Computed properties of ScZrCuZn (P4mm)

This crystal was modelled from ScZrAuZn (P4mm) by replacing Au by Cu.

Method
r2SCAN: meta-GGA DFT (our DFT code), gave the structure
HSE06: hybrid DFT (our DFT code), at the r2SCAN geometry
PBEsol: plane-wave DFT (our DFT code), relaxed for itself

Computing times, on virtual CPUs of a shared AMD EPYC server
Method | k-points | One run
r2SCAN (our DFT code) | 11×11×6 | 1.7 min on 1 CPU
PBEsol (our DFT code) | 11×11×6 | 63 s on 1 CPU
TM (VASP) | 11×11×6 | not given
r2SCAN+D3(BJ) (our DFT code) | 11×11×6 | 64 s on 1 CPU
HSE06 (our DFT code) | 9×9×5 | 90 s on 4 CPUs
One run is the wall time to compute the 4-atom cell from scratch, at fixed geometry with those k-points, plus any analysis of its bands, orbitals and charges, which differs between methods.

r2SCAN tends to overstate a metal's moments. The plasma energy is the unscreened one, from the bands' slopes on the Fermi surface, which was sampled on a fine grid of its own, and not on the k-mesh. It is not the plasmon's energy, which is shifted by transitions between bands. Among metals that have been measured, Drude fits to optical data mostly come within 10% of such values for simple and noble metals. They are up to about 40% lower for transition metals and their compounds, and lower still for strongly correlated ones. The mean over directions is a root mean square. HSE06 tends to make a metal's bands too wide and its moments too large, so a GGA is often nearer to measurement. The spins were started parallel, and another order may lie lower.

Structure
The crystal is tetragonal (P4mm). Its primitive cell in POSCAR format:
ScZrCuZn
1.0
3.2526 0 0
0 3.2526 0
0 0 6.7316
Sc Zn Zr Cu
1 1 1 1
Direct
0 0 0.9859
0.5 0.5 0.2371
0 0 0.5043
0.5 0.5 0.7616

Stability
At 0 K, PBEsol finds no imaginary vibration at the zone centre, though the machine-learned potential MACE-MPA-0 finds it unstable, with imaginary vibration in a supercell of 16 atoms (down to 34i cm⁻¹).

Properties
Method | Formation energy (eV/atom) | Spin moment per atom (μB) | Volume per atom (Å³) | Drude plasma energy (mean over directions), in eV
r2SCAN | −0.274 | 0.29 | 17.80 | 3.69
HSE06 | n/a | 0.33 | n/a | n/a
PBEsol | −0.249 | 0.07 | 17.25 | 3.24

It has no band gap in r2SCAN, and the states at the Fermi level are mainly Zr d and Sc d. It has none in HSE06 either.